Relaxed structures: MnFeNi2

Films of MnFeNi2 with (100) faces were cut to different thicknesses. Each has the bulk's composition, and bare surfaces. The in-plane lattice was held at the bulk's, and all atoms relaxed.

The (100) surface of MnFeNi2 (I-4m2), 3.5 Å film, spin-polarized, not the ground state, relaxed in PBEsol (Quantum ESPRESSO):
8
Lattice="3.4961 0 0 0 7.3589 0 0 0 14.747" pbc="T T F"
Mn 0 5.686 6.1
Fe 1.748 3.359 6.532
Ni 1.748 0.226 6.766
Ni 0 1.768 6.985
Ni 1.748 5.447 7.762
Ni 0 3.905 7.981
Fe 0 7.038 8.215
Mn 1.748 2.007 8.647

The (100) surface of MnFeNi2 (I-4m2), 5.2 Å film, spin-polarized, not the ground state, relaxed in PBEsol (Quantum ESPRESSO):
12
Lattice="3.4961 0 0 0 7.3589 0 0 0 16.494" pbc="T T F"
Mn 0 5.576 6.421
Ni 1.748 0.039 6.63
Ni 0 1.832 6.607
Fe 1.748 3.567 6.565
Mn 1.748 1.887 8.247
Ni 0 3.732 8.247
Ni 1.748 5.485 8.247
Fe 0 7.343 8.247
Ni 1.748 0.039 9.864
Ni 0 1.832 9.887
Fe 1.748 3.567 9.929
Mn 0 5.576 10.073

The (100) surface of MnFeNi2 (I-4m2), 7.0 Å film, spin-polarized, not the ground state, relaxed in PBEsol (Quantum ESPRESSO):
16
Lattice="3.4961 0 0 0 7.3589 0 0 0 18.241" pbc="T T F"
Mn 0 5.581 6.373
Ni 1.748 0.066 6.615
Ni 0 1.831 6.615
Fe 1.748 3.545 6.599
Ni 0 3.696 8.234
Ni 1.748 5.509 8.169
Fe 0 7.357 8.225
Mn 1.748 1.851 8.317
Mn 0 5.531 9.924
Ni 1.748 0.017 10.007
Fe 1.748 3.678 10.016
Ni 0 1.829 10.072
Ni 0 3.746 11.626
Ni 1.748 5.51 11.625
Fe 0 7.224 11.642
Mn 1.748 1.901 11.868
